Relaxed structures: W3MoS8

One point defect at a time was put into W3MoS8: S vacancy (site 4 of 4); Mo vacancy; W vacancy (site 1 of 2). The perfect cell has 48 atoms. Its lattice was held, and the atoms relaxed.

A neutral S vacancy (site 4 of 4) in W3MoS8 (P-6m2), 48-atom cell, relaxed in PBE+D3(BJ) (VASP):
{"group": "P3m1", "cell": {"a": 6.305, "c": 24.229}, "sites": [["Mo", "1b", "1/3", "2/3", 0.0002], ["Mo", "3d", "1/3", "1/6", 0.0002], ["S", "1a", 0, 0, 0.0647], ["S", "1a", 0, 0, 0.5653], ["S", "1a", 0, 0, 0.9356], ["S", "1b", "1/3", "2/3", 0.1851], ["S", "1b", "1/3", "2/3", 0.3151], ["S", "1b", "1/3", "2/3", 0.6852], ["S", "1b", "1/3", "2/3", 0.8153], ["S", "3d", 0, 0.5, 0.0647], ["S", "3d", 0.0015, 0.5008, 0.4347], ["S", "3d", 0.3327, 0.1663, 0.3151], ["S", "3d", 0.3333, 0.1667, 0.8153], ["S", "3d", 0.3334, 0.1667, 0.6853], ["S", "3d", 0.3335, 0.1668, 0.185], ["S", "3d", 0.5, 0, 0.9356], ["S", "3d", 0.503, 0.006, 0.5637], ["W", "1a", 0, 0, 0.2499], ["W", "1a", 0, 0, 0.7503], ["W", "1b", "1/3", "2/3", 0.4994], ["W", "3d", 0.3241, 0.1621, 0.4995], ["W", "3d", 0.5, 0, 0.7503], ["W", "3d", 0.5, 0, 0.2501]]}

A neutral W vacancy (site 1 of 2) in W3MoS8 (P-6m2), 48-atom cell, relaxed in PBE+D3(BJ) (VASP):
{"group": "P3m1", "cell": {"a": 6.305, "c": 24.229}, "sites": [["Mo", "1b", "1/3", "2/3", 0.0004], ["Mo", "3d", 0.3334, 0.1667, 0.0004], ["S", "1a", 0, 0, 0.0649], ["S", "1a", 0, 0, 0.4347], ["S", "1a", 0, 0, 0.5646], ["S", "1a", 0, 0, 0.9359], ["S", "1b", "1/3", "2/3", 0.1868], ["S", "1b", "1/3", "2/3", 0.3125], ["S", "1b", "1/3", "2/3", 0.6852], ["S", "1b", "1/3", "2/3", 0.8153], ["S", "3d", 0, 0.5, 0.0651], ["S", "3d", 0, 0.5, 0.4346], ["S", "3d", 0.3333, 0.1667, 0.6852], ["S", "3d", 0.3333, 0.1667, 0.8153], ["S", "3d", 0.3346, 0.1673, 0.3142], ["S", "3d", 0.3347, 0.1673, 0.1851], ["S", "3d", 0.5, 0.0001, 0.9359], ["S", "3d", 0.5, 0.0001, 0.5647], ["W", "1a", 0, 0, 0.7503], ["W", "1b", "1/3", "2/3", 0.4997], ["W", "3d", 0, 0.5, 0.7503], ["W", "3d", 0.3334, 0.1667, 0.4996], ["W", "3d", 0.507, 0.014, 0.2497]]}
